Pt3Hg3Ga2 (Pmm2)

Pt3Hg3Ga2 was built from Pt3Cd3Sn2 (Pmm2; itself made from Ag3Sn by substitution) by replacing Sn by Ge, then replacing Ge by In, then replacing In by Ga, then replacing Cd by Hg.

The geometry is from PBEsol (VASP, 450 eV cutoff) under symmetry constraints. Values from the machine-learned potential PET-OMat-S follow a separate relaxation.

Computing times, on virtual CPUs of a shared server
Method | k-points | One run
PBEsol (VASP) | 8×6×7 | 4.4 min on 1 CPU
LAK (VASP) | 8×6×7 | 4.4 min on 4 CPUs
PET-OMat-S | n/a | under 1 s on 1 CPU
One run is the wall time to compute the 8-atom cell from scratch, at fixed geometry with those k-points, plus any analysis of its bands, orbitals and charges, which differs between methods.

The cell's proportions changed by 24% as it relaxed. A machine-learned potential finds that this structure, once disturbed, distorts and gains at least 123 meV per atom. The density of states is a broadened average over interpolated bands, and can be 20% or more from the value at the Fermi level itself.

The crystal is orthorhombic (Pmm2). Its primitive cell in POSCAR format:
Pt3Hg3Ga2
1.0
3.9726 0 0
0 6.6218 0
0 0 5.5128
Hg Ga Pt
3 2 3
Direct
0 0.5 0.271
0 0.2528 0.8376
0 0.7472 0.8376
0 0 0.3611
0.5 0.5 0.6065
0.5 0 0.6614
0.5 0.2088 0.2124
0.5 0.7912 0.2124

Property | Method and value
Formation energy (eV/atom) | PBEsol gives −0.086, PET-OMat-S gives −0.052
Volume per atom (Å³) | PBEsol gives 18.13, PET-OMat-S gives 20.80
Density of states at E_F (states/eV per atom) | PBEsol gives 0.34

It has no band gap in PBEsol.

At 0 K, PET-OMat-S finds a vibration that is very soft or unstable.